Relaxed structures: PbSn2SSe2

In PbSn2SSe2, every Pb atom was replaced by Ge or Cd. Each began in the structure of PbSn2SSe2, and the atoms and the lattice relaxed within its symmetry.

PbSn2SSe2 (P3m1), relaxed in PBEsol (our DFT code):
{"group": "P3m1", "cell": {"a": 4.194, "c": 10.278}, "sites": [["Pb", "1a", 0, 0, 0.9912], ["S", "1b", "1/3", "2/3", 0.8257], ["Se", "1a", 0, 0, 0.5043], ["Se", "1c", "2/3", "1/3", 0.1692], ["Sn", "1b", "1/3", "2/3", 0.3368], ["Sn", "1c", "2/3", "1/3", 0.6727]]}

PbSn2SSe2 (P3m1), relaxed in LDA (GPAW):
{"group": "P3m1", "cell": {"a": 4.149, "c": 10.167}, "sites": [["Pb", "1a", 0, 0, 0.9913], ["S", "1b", "1/3", "2/3", 0.8256], ["Se", "1a", 0, 0, 0.5043], ["Se", "1c", "2/3", "1/3", 0.1689], ["Sn", "1b", "1/3", "2/3", 0.3369], ["Sn", "1c", "2/3", "1/3", 0.673]]}

PbSn2SSe2 (P3m1), relaxed in r2SCAN+rVV10 (our DFT code):
{"group": "P3m1", "cell": {"a": 4.222, "c": 10.339}, "sites": [["Pb", "1a", 0, 0, 0.9912], ["S", "1b", "1/3", "2/3", 0.8262], ["Se", "1a", 0, 0, 0.5044], ["Se", "1c", "2/3", "1/3", 0.1696], ["Sn", "1b", "1/3", "2/3", 0.3364], ["Sn", "1c", "2/3", "1/3", 0.6721]]}

PbSn2SSe2 (P3m1), relaxed in vdW-DF-cx (SIESTA):
{"group": "P3m1", "cell": {"a": 4.251, "c": 10.396}, "sites": [["Pb", "1a", 0, 0, 0.9904], ["S", "1b", "1/3", "2/3", 0.8273], ["Se", "1a", 0, 0, 0.5051], ["Se", "1c", "2/3", "1/3", 0.1682], ["Sn", "1b", "1/3", "2/3", 0.3358], ["Sn", "1c", "2/3", "1/3", 0.6732]]}

GeSn2SSe2 (P3m1), relaxed in LDA (GPAW):
{"group": "P3m1", "cell": {"a": 4.017, "c": 9.971}, "sites": [["Ge", "1a", 0, 0, 0.9978], ["S", "1b", "1/3", "2/3", 0.8405], ["Se", "1a", 0, 0, 0.4986], ["Se", "1c", "2/3", "1/3", 0.139], ["Sn", "1b", "1/3", "2/3", 0.3327], ["Sn", "1c", "2/3", "1/3", 0.6915]]}

GeSn2SSe2 (P3m1), relaxed in r2SCAN+rVV10 (our DFT code):
{"group": "P3m1", "cell": {"a": 4.058, "c": 10.488}, "sites": [["Ge", "1a", 0, 0, 0.0067], ["S", "1b", "1/3", "2/3", 0.8308], ["Se", "1a", 0, 0, 0.4907], ["Se", "1c", "2/3", "1/3", 0.1334], ["Sn", "1b", "1/3", "2/3", 0.3408], ["Sn", "1c", "2/3", "1/3", 0.6975]]}

CdSn2SSe2 (P3m1), relaxed in LDA (GPAW):
{"group": "P3m1", "cell": {"a": 4.065, "c": 9.786}, "sites": [["Cd", "1a", 0, 0, 0.9886], ["S", "1b", "1/3", "2/3", 0.8507], ["Se", "1a", 0, 0, 0.506], ["Se", "1c", "2/3", "1/3", 0.1475], ["Sn", "1b", "1/3", "2/3", 0.3259], ["Sn", "1c", "2/3", "1/3", 0.6813]]}

CdSn2SSe2 (P3m1), relaxed in r2SCAN+rVV10 (our DFT code):
{"group": "P3m1", "cell": {"a": 4.124, "c": 10.017}, "sites": [["Cd", "1a", 0, 0, 0.9873], ["S", "1b", "1/3", "2/3", 0.8511], ["Se", "1a", 0, 0, 0.5071], ["Se", "1c", "2/3", "1/3", 0.1505], ["Sn", "1b", "1/3", "2/3", 0.3247], ["Sn", "1c", "2/3", "1/3", 0.6793]]}

CdSn2SSe2 (P3m1), relaxed in vdW-DF-cx (SIESTA):
{"group": "P3m1", "cell": {"a": 4.147, "c": 10.006}, "sites": [["Cd", "1a", 0, 0, 0.9874], ["S", "1b", "1/3", "2/3", 0.8533], ["Se", "1a", 0, 0, 0.5067], ["Se", "1c", "2/3", "1/3", 0.1459], ["Sn", "1b", "1/3", "2/3", 0.3242], ["Sn", "1c", "2/3", "1/3", 0.6825]]}

CdSn2SSe2 (P3m1), held on the lattice of PbSn2SSe2, relaxed in PBEsol (our DFT code):
{"group": "P3m1", "cell": {"a": 4.194, "c": 10.279}, "sites": [["Cd", "1a", 0, 0, 0.973], ["S", "1b", "1/3", "2/3", 0.8649], ["Se", "1a", 0, 0, 0.5152], ["Se", "1c", "2/3", "1/3", 0.1598], ["Sn", "1b", "1/3", "2/3", 0.3164], ["Sn", "1c", "2/3", "1/3", 0.6707]]}

CdSn2SSe2 (P3m1), held on the lattice of PbSn2SSe2, relaxed in LDA (GPAW):
{"group": "P3m1", "cell": {"a": 4.149, "c": 10.168}, "sites": [["Cd", "1a", 0, 0, 0.9751], ["S", "1b", "1/3", "2/3", 0.8643], ["Se", "1a", 0, 0, 0.5142], ["Se", "1c", "2/3", "1/3", 0.1575], ["Sn", "1b", "1/3", "2/3", 0.3169], ["Sn", "1c", "2/3", "1/3", 0.672]]}

CdSn2SSe2 (P3m1), held on the lattice of PbSn2SSe2, relaxed in r2SCAN+rVV10 (our DFT code):
{"group": "P3m1", "cell": {"a": 4.222, "c": 10.34}, "sites": [["Cd", "1a", 0, 0, 0.9686], ["S", "1b", "1/3", "2/3", 0.869], ["Se", "1a", 0, 0, 0.5182], ["Se", "1c", "2/3", "1/3", 0.1633], ["Sn", "1b", "1/3", "2/3", 0.3133], ["Sn", "1c", "2/3", "1/3", 0.6675]]}
